Computed properties of Co2GeWO7 (Cm)

This crystal was built from Co2SnWO7 (Cm; itself made from Mn2V2O7 by substitution) by replacing Sn by Ge.

Structure relaxed by PBEsol in the program GPAW. Relaxed separately: the machine-learned potential PET-OMat-S.

Computing times, on virtual CPUs of a shared server
Method | k-points | One run
PBEsol (GPAW) | 5×5×5 | 4.3 min on 8 CPUs
PET-OMat-S | n/a | under 1 s on 1 CPU
One run is the wall time to compute the 11-atom cell from scratch, at fixed geometry with those k-points, plus any analysis of its bands, orbitals and charges, which differs between methods.

Spin-orbit coupling is left out of the properties listed below, though the crystal holds W. The spins were started parallel, and another order may lie lower.

The crystal is monoclinic, Cm (No. 8), with a = 6.324 Å, b = 8.667 Å, c = 5.072 Å, β = 101.2°. Its sites are O 2a (0.500, 0, 0.505), 4b (0.270, 0.176, 0.804), 4b (0.224, 0.328, 0.200), 2a (0.068, 0, 0.288), 2a (0.927, 0, 0.737); Co 4b (0.010, 0.189, 0.975); Ge 2a (0.245, 0, 0.616); W 2a (0.752, 0, 0.394). Co has 6 O at 1.98 to 2.33 Å; Ge has 5 O at 1.79 to 2.21 Å; W has 5 O at 1.78 to 2.17 Å.

At 0 K, PET-OMat-S finds it unstable against strain.

Band gap (eV): PBEsol gives 0.04
Formation energy (eV/atom): PBEsol gives −1.398
Spin moment per atom (μB): PBEsol gives 0.55
Volume per atom (Å³): PBEsol gives 12.40, PET-OMat-S gives 13.19

The PBEsol gap is so narrow that the bands may be crossed or inverted. mBJ in the program VASP has no result, as it failed a test of convergence.